Sc6ZnHgN2 (R32)

This crystal was derived from Sc3ZnN (R-3c) by replacing 50% of the Zn by Mn in an ordered pattern, then replacing Mn by Hg.

The geometry is from r2SCAN (VASP, 520 eV cutoff) under symmetry constraints. Values from PBEsol (Quantum ESPRESSO) and the machine-learned potential PET-OMat-S follow a separate relaxation.

Computing times, on virtual CPUs of a shared Intel Xeon server
Method | k-points | One run
r2SCAN (VASP) | 6×6×6 | not given
PBEsol (Quantum ESPRESSO) | 6×6×6 | 2.1 min on 6 CPUs
MS-PBEl (VASP) | 6×6×6 | not given
M06-SX (VASP) | 3×3×3 | not given
HSE06 (VASP) | 6×6×6 | not given
PET-OMat-S | n/a | under 1 s on 1 CPU
One run is the wall time to compute the 10-atom cell from scratch, at fixed geometry with those k-points, plus any analysis of its bands, orbitals and charges, which differs between methods. HSE06 (VASP) takes its exact exchange from every second k-point along each axis.

The crystal is trigonal (R32). Its primitive cell in POSCAR format:
Sc6ZnHgN2
1.0
3.1195 1.801 5.0964
-3.1195 1.801 5.0964
0 -3.602 5.0964
N Sc Hg Zn
2 6 1 1
Direct
0.5 0.5 0.5
0 0 0
0.2188 0.2812 0.75
0.7851 0.7149 0.25
0.75 0.2188 0.2812
0.25 0.7851 0.7149
0.2812 0.75 0.2188
0.7149 0.25 0.7851
0.75 0.75 0.75
0.25 0.25 0.25

Property | Method and value
Formation energy (eV/atom) | r2SCAN gives −1.194, PBEsol gives −1.149, PET-OMat-S gives −1.052
Volume per atom (Å³) | r2SCAN gives 17.18, PBEsol gives 16.65, PET-OMat-S gives 17.39

It has no band gap in r2SCAN.

At 0 K, PET-OMat-S finds a vibration that is very soft or unstable.